Relaxed structures: In5P2As2Sb

Films of In5P2As2Sb with (100) faces were cut to different thicknesses. Each has the bulk's composition, and bare surfaces. Indices refer to the conventional cell of the ordered crystal (I-4m2). The in-plane lattice was held at the bulk's, and all atoms relaxed.

In5P2As2Sb (I-4m2), relaxed in LDA (VASP):
{"group": "I-4m2", "cell": {"a": 4.275, "c": 30.139}, "sites": [["As", "4f", 0, 0.5, 0.5499], ["In", "2b", 0, 0, 0.5], ["In", "4e", 0, 0, 0.0997], ["In", "4e", 0, 0, 0.307], ["P", "4f", 0, 0.5, 0.1463], ["Sb", "2d", 0, 0.5, 0.75]]}

The (100) surface of In5P2As2Sb (I-4m2), 4.3 Å film, relaxed in LDA (VASP):
20
Lattice="4.2747 0 0 0 30.1405 0 0 0 15.141" pbc="T T F"
Sb 0 22.804 5.367
As 0 28.986 5.983
As 0 16.634 6.175
In 2.137 23.976 6.623
P 0 4.865 6.836
P 0 10.74 6.883
In 2.137 17.804 7.071
In 2.137 29.934 7.116
In 0 20.835 7.296
In 0 26.871 7.428
In 2.137 11.801 7.713
In 2.137 5.764 7.845
In 0 14.864 8.025
In 0 2.734 8.07
P 2.137 19.936 8.305
P 2.137 25.81 8.258
In 0 8.906 8.518
As 2.137 1.564 8.966
As 2.137 13.916 9.158
Sb 2.137 7.733 9.774

The (100) surface of In5P2As2Sb (I-4m2), 6.4 Å film, relaxed in LDA (VASP):
30
Lattice="4.2747 0 0 0 30.1405 0 0 0 17.2821" pbc="T T F"
Sb 0 22.531 6.073
As 0 16.664 6.252
As 0 28.474 6.25
P 0 4.32 6.355
P 0 10.716 6.357
In 2.137 5.573 6.863
In 2.137 11.952 6.904
In 2.137 17.976 6.918
In 2.137 24.013 6.912
In 2.137 29.796 6.891
As 2.137 1.605 8.641
In 0 3.159 8.641
Sb 2.137 7.753 8.641
In 0 9.545 8.641
As 2.137 13.921 8.641
In 0 15.486 8.641
P 2.137 19.833 8.641
In 0 21.296 8.641
P 2.137 25.849 8.641
In 0 27.305 8.641
In 2.137 5.573 10.419
In 2.137 11.952 10.378
In 2.137 17.976 10.364
In 2.137 24.013 10.37
In 2.137 29.796 10.391
P 0 4.32 10.927
P 0 10.716 10.925
As 0 16.664 11.03
As 0 28.474 11.032
Sb 0 22.531 11.209

The (100) surface of In5P2As2Sb (I-4m2), 8.6 Å film, relaxed in LDA (VASP):
40
Lattice="4.2747 0 0 0 30.1405 0 0 0 19.4231" pbc="T T F"
P 0 10.776 5.896
P 0 4.07 6.155
As 0 16.928 6.201
Sb 0 22.694 6.457
In 2.137 5.323 6.638
In 2.137 11.912 6.621
As 0 28.309 6.585
In 2.137 18.062 7.153
In 2.137 29.624 7.255
In 2.137 24.026 7.539
In 0 9.358 7.991
Sb 2.137 7.62 8.175
In 0 15.342 8.29
As 2.137 13.818 8.368
In 0 3.043 8.471
As 2.137 1.554 8.799
In 0 21.198 8.836
P 2.137 19.77 8.98
In 0 27.225 8.977
P 2.137 25.825 9.266
P 0 10.755 10.157
P 0 4.7 10.443
In 2.137 12.155 10.446
In 2.137 6.127 10.587
As 0 16.624 10.624
In 2.137 18.114 10.952
In 2.137 0.271 11.133
As 0 28.888 11.055
Sb 0 22.691 11.248
In 2.137 24.428 11.432
In 0 8.956 11.885
In 0 14.554 12.168
In 0 2.992 12.27
As 2.137 13.239 12.839
In 0 20.393 12.785
In 0 26.982 12.802
Sb 2.137 7.624 12.967
As 2.137 1.858 13.223
P 2.137 19.14 13.268
P 2.137 25.846 13.527
